Relaxed structures: CdZn7Se2Te6

One point defect at a time was put into CdZn7Se2Te6: Zn vacancy (site 2 of 5); Zn vacancy (site 4 of 5); Zn vacancy (site 5 of 5). The perfect cell has 32 atoms. Its lattice was held, and the atoms relaxed.

CdZn7Se2Te6 (Pmm2), relaxed in r2SCAN+D3(BJ):
{"group": "Pmm2", "cell": {"a": 4.261, "b": 8.535, "c": 12.014}, "sites": [["Cd", "1b", 0, 0.5, 0.7553], ["Se", "1c", 0.5, 0, 0.1288], ["Se", "1d", 0.5, 0.5, 0.1261], ["Te", "1c", 0.5, 0, 0.6254], ["Te", "1d", 0.5, 0.5, 0.6084], ["Te", "2g", 0, 0.2396, 0.8924], ["Te", "2g", 0, 0.2479, 0.3627], ["Zn", "1a", 0, 0, 0.2357], ["Zn", "1a", 0, 0, 0.7554], ["Zn", "1b", 0, 0.5, 0.2366], ["Zn", "2h", 0.5, 0.2438, 0.4901], ["Zn", "2h", 0.5, 0.2475, 0.0189]]}

A neutral Zn vacancy (site 2 of 5) in CdZn7Se2Te6 (Pmm2), 32-atom cell, relaxed in r2SCAN:
31
Lattice="8.5688 0 0 0 8.5832 0 -4.2844 0 12.097" pbc="T T T"
Zn 6.427 2.137 0.238
Zn 6.427 6.443 0.227
Zn 2.142 6.455 0.227
Zn 2.142 2.111 0.253
Se 2.142 4.29 1.536
Se 6.427 4.291 1.545
Se 2.142 8.563 1.586
Se 6.427 8.574 1.559
Zn 0.013 4.339 2.906
Zn 4.271 4.339 2.906
Zn -0.009 8.51 2.903
Zn 4.294 8.51 2.903
Te -0.008 2.117 4.394
Te 4.292 2.117 4.394
Te -0.118 6.428 4.488
Te 4.403 6.428 4.488
Zn 2.142 6.469 5.842
Zn 2.142 2.077 5.936
Zn 6.427 2.107 5.979
Te -2.142 4.468 7.179
Te 2.142 4.293 7.364
Te -2.142 8.552 7.537
Te 2.142 8.556 7.561
Zn -0.045 0.021 9.104
Zn 4.329 0.021 9.104
Cd -0.104 4.295 9.071
Cd 4.388 4.295 9.071
Te -0.007 2.076 10.788
Te 4.291 2.076 10.788
Te 0 6.526 10.774
Te 4.285 6.526 10.774

A neutral Zn vacancy (site 2 of 5) in CdZn7Se2Te6 (Pmm2), 32-atom cell, relaxed in PBEsol:
31
Lattice="8.5078 0 0 0 8.5192 0 -4.2539 0 11.9948" pbc="T T T"
Zn 6.381 2.124 0.216
Zn 2.127 6.405 0.227
Zn 6.381 6.389 0.22
Zn 2.127 2.095 0.258
Se 2.127 4.261 1.538
Se 6.381 4.257 1.535
Se 6.381 8.51 1.542
Se 2.127 8.494 1.588
Zn 0.01 4.315 2.894
Zn 4.244 4.315 2.894
Zn -0.015 8.439 2.89
Zn 4.269 8.439 2.89
Te -0.014 2.103 4.369
Te 4.268 2.103 4.369
Te -0.159 6.379 4.493
Te 4.413 6.379 4.493
Zn 2.127 6.423 5.78
Zn 2.127 2.062 5.891
Zn 6.381 2.1 5.958
Te -2.127 4.492 7.074
Te 2.127 4.266 7.307
Te -2.127 8.436 7.429
Te 2.127 8.487 7.497
Zn -0.058 0.015 9.01
Zn 4.311 0.015 9.01
Cd -0.123 4.265 8.979
Cd 4.376 4.265 8.979
Te -0.016 2.06 10.68
Te 4.27 2.06 10.68
Te -0.003 6.475 10.675
Te 4.257 6.475 10.675

A neutral Zn vacancy (site 2 of 5) in CdZn7Se2Te6 (Pmm2), 32-atom cell, relaxed in r2SCAN+D3(BJ):
31
Lattice="8.5227 0 0 0 8.5351 0 -4.2614 0 12.0144" pbc="T T T"
Zn 6.392 2.127 0.23
Zn 2.131 6.417 0.23
Zn 6.392 6.403 0.225
Zn 2.131 2.1 0.26
Se 2.131 4.268 1.534
Se 6.392 4.266 1.535
Se 6.392 8.526 1.546
Se 2.131 8.511 1.583
Zn 0.011 4.32 2.891
Zn 4.25 4.32 2.891
Zn -0.013 8.46 2.885
Zn 4.274 8.46 2.885
Te -0.009 2.106 4.365
Te 4.271 2.106 4.365
Te -0.136 6.395 4.476
Te 4.398 6.395 4.476
Zn 2.131 6.436 5.797
Zn 2.131 2.064 5.896
Zn 6.392 2.096 5.947
Te -2.131 4.469 7.103
Te 2.131 4.27 7.316
Te -2.131 8.479 7.463
Te 2.131 8.506 7.512
Zn -0.051 0.018 9.034
Zn 4.312 0.018 9.034
Cd -0.115 4.271 9.003
Cd 4.376 4.271 9.003
Te -0.012 2.063 10.711
Te 4.273 2.063 10.711
Te -0.002 6.489 10.701
Te 4.263 6.489 10.701

A neutral Zn vacancy (site 4 of 5) in CdZn7Se2Te6 (Pmm2), 32-atom cell, relaxed in r2SCAN:
{"group": "Amm2", "cell": {"a": 8.583, "b": 8.569, "c": 24.194}, "sites": [["Cd", "2b", 0.5, 0, 0.3792], ["Cd", "2b", 0.5, 0, 0.878], ["Se", "4d", 0, 0.2497, 0.0644], ["Se", "4e", 0.5, 0.2494, 0.0649], ["Te", "4c", 0.2387, 0, 0.9458], ["Te", "4c", 0.2395, 0, 0.4474], ["Te", "4c", 0.2509, 0, 0.1813], ["Te", "4c", 0.258, 0, 0.679], ["Te", "4d", 0, 0.2494, 0.3125], ["Te", "4e", 0.5, 0.2488, 0.3036], ["Zn", "2a", 0, 0, 0.1188], ["Zn", "2a", 0, 0, 0.3786], ["Zn", "2a", 0, 0, 0.6197], ["Zn", "2a", 0, 0, 0.8772], ["Zn", "2b", 0.5, 0, 0.1125], ["Zn", "8f", 0.2421, 0.2445, 0.743], ["Zn", "8f", 0.2557, 0.248, 0.012]]}

A neutral Zn vacancy (site 4 of 5) in CdZn7Se2Te6 (Pmm2), 32-atom cell, relaxed in PBEsol:
{"group": "Amm2", "cell": {"a": 8.519, "b": 8.508, "c": 23.99}, "sites": [["Cd", "2b", 0.5, 0, 0.1221], ["Cd", "2b", 0.5, 0, 0.6208], ["Se", "4d", 0, 0.2498, 0.4354], ["Se", "4e", 0.5, 0.2469, 0.4337], ["Te", "4c", 0.239, 0, 0.5527], ["Te", "4c", 0.2392, 0, 0.054], ["Te", "4c", 0.2515, 0, 0.8186], ["Te", "4c", 0.2641, 0, 0.3224], ["Te", "4d", 0, 0.2498, 0.188], ["Te", "4e", 0.5, 0.2487, 0.6964], ["Zn", "2a", 0, 0, 0.1227], ["Zn", "2a", 0, 0, 0.3792], ["Zn", "2a", 0, 0, 0.6221], ["Zn", "2a", 0, 0, 0.8812], ["Zn", "2b", 0.5, 0, 0.8877], ["Zn", "8f", 0.2423, 0.2429, 0.2573], ["Zn", "8f", 0.2564, 0.2482, 0.9877]]}

A neutral Zn vacancy (site 4 of 5) in CdZn7Se2Te6 (Pmm2), 32-atom cell, relaxed in r2SCAN+D3(BJ):
{"group": "Amm2", "cell": {"a": 8.535, "b": 8.523, "c": 24.029}, "sites": [["Cd", "2b", 0.5, 0, 0.3792], ["Cd", "2b", 0.5, 0, 0.8781], ["Se", "4d", 0, 0.25, 0.0645], ["Se", "4e", 0.5, 0.2483, 0.5658], ["Te", "4c", 0.2388, 0, 0.9462], ["Te", "4c", 0.239, 0, 0.4474], ["Te", "4c", 0.251, 0, 0.1813], ["Te", "4c", 0.2615, 0, 0.6779], ["Te", "4d", 0, 0.2499, 0.8122], ["Te", "4e", 0.5, 0.249, 0.3035], ["Zn", "2a", 0, 0, 0.1186], ["Zn", "2a", 0, 0, 0.3781], ["Zn", "2a", 0, 0, 0.6201], ["Zn", "2a", 0, 0, 0.8774], ["Zn", "2b", 0.5, 0, 0.1124], ["Zn", "8f", 0.2422, 0.2434, 0.7427], ["Zn", "8f", 0.2561, 0.2485, 0.0124]]}

A neutral Zn vacancy (site 5 of 5) in CdZn7Se2Te6 (Pmm2), 32-atom cell, relaxed in r2SCAN:
31
Lattice="8.5688 0 0 0 8.5832 0 -4.2844 0 12.097" pbc="T T T"
Zn 2.142 2.129 0.203
Zn 2.142 6.468 0.165
Zn 6.427 2.119 0.347
Se 2.142 4.292 1.514
Se 6.427 4.268 1.471
Se 6.427 8.572 1.497
Se 2.142 0.01 1.56
Zn -0.064 0.007 2.791
Zn 4.349 0.007 2.791
Zn -0.069 4.264 2.787
Zn 4.353 4.264 2.787
Te 0.004 2.124 4.399
Te 4.281 2.124 4.399
Te 0 6.443 4.357
Te 4.285 6.443 4.357
Zn 2.142 2.074 5.938
Zn 6.427 2.091 5.933
Zn 2.142 6.481 5.906
Zn 6.427 6.487 5.896
Te -2.142 4.306 7.384
Te 2.142 4.289 7.379
Te -2.142 8.568 7.565
Te 2.142 8.564 7.575
Cd -0.003 4.377 9.207
Cd 4.287 4.377 9.207
Zn -0.013 8.53 9.181
Zn 4.298 8.53 9.181
Te 0.022 2.065 10.784
Te 4.263 2.065 10.784
Te 0.125 6.56 10.893
Te 4.159 6.56 10.893

A neutral Zn vacancy (site 5 of 5) in CdZn7Se2Te6 (Pmm2), 32-atom cell, relaxed in PBEsol:
31
Lattice="8.5078 0 0 0 8.5192 0 -4.2539 0 11.9948" pbc="T T T"
Zn 2.127 6.417 0.136
Zn 2.127 2.114 0.197
Zn 6.381 2.103 0.345
Se 6.381 4.265 1.425
Se 6.381 8.475 1.447
Se 2.127 0.006 1.539
Se 2.127 4.262 1.496
Zn -0.069 0.009 2.759
Zn 4.323 0.009 2.759
Zn -0.072 4.233 2.756
Zn 4.326 4.233 2.756
Te -0.001 6.394 4.318
Te 4.255 6.394 4.318
Te -0.003 2.11 4.359
Te 4.257 2.11 4.359
Zn 2.127 2.057 5.883
Zn 6.381 2.076 5.9
Zn 2.127 6.433 5.858
Zn 6.381 6.439 5.85
Te -2.127 4.28 7.341
Te 2.127 4.255 7.322
Te -2.127 8.497 7.515
Te 2.127 8.5 7.513
Cd 0.003 4.36 9.142
Cd 4.251 4.36 9.142
Zn -0.008 8.451 9.112
Zn 4.262 8.451 9.112
Te 0.025 2.051 10.688
Te 4.228 2.051 10.688
Te 0.175 6.511 10.837
Te 4.079 6.511 10.837

A neutral Zn vacancy (site 5 of 5) in CdZn7Se2Te6 (Pmm2), 32-atom cell, relaxed in r2SCAN+D3(BJ):
31
Lattice="8.5227 0 0 0 8.5351 0 -4.2614 0 12.0144" pbc="T T T"
Zn 2.131 2.118 0.203
Zn 2.131 6.43 0.157
Zn 6.392 2.108 0.344
Se 6.392 4.263 1.441
Se 2.131 0.009 1.548
Se 2.131 4.269 1.503
Se 6.392 8.507 1.469
Zn -0.066 0.006 2.764
Zn 4.328 0.006 2.764
Zn -0.071 4.243 2.76
Zn 4.333 4.243 2.76
Te -0.001 6.407 4.325
Te 4.262 6.407 4.325
Te -0.001 2.113 4.363
Te 4.262 2.113 4.363
Zn 2.131 2.059 5.891
Zn 6.392 2.076 5.9
Zn 2.131 6.445 5.864
Zn 6.392 6.451 5.857
Te -2.131 4.283 7.34
Te 2.131 4.262 7.327
Te -2.131 8.514 7.523
Te 2.131 8.515 7.524
Zn -0.01 8.473 9.125
Zn 4.271 8.473 9.125
Cd 0 4.363 9.152
Cd 4.261 4.363 9.152
Te 0.022 2.053 10.709
Te 4.239 2.053 10.709
Te 0.151 6.525 10.845
Te 4.111 6.525 10.845
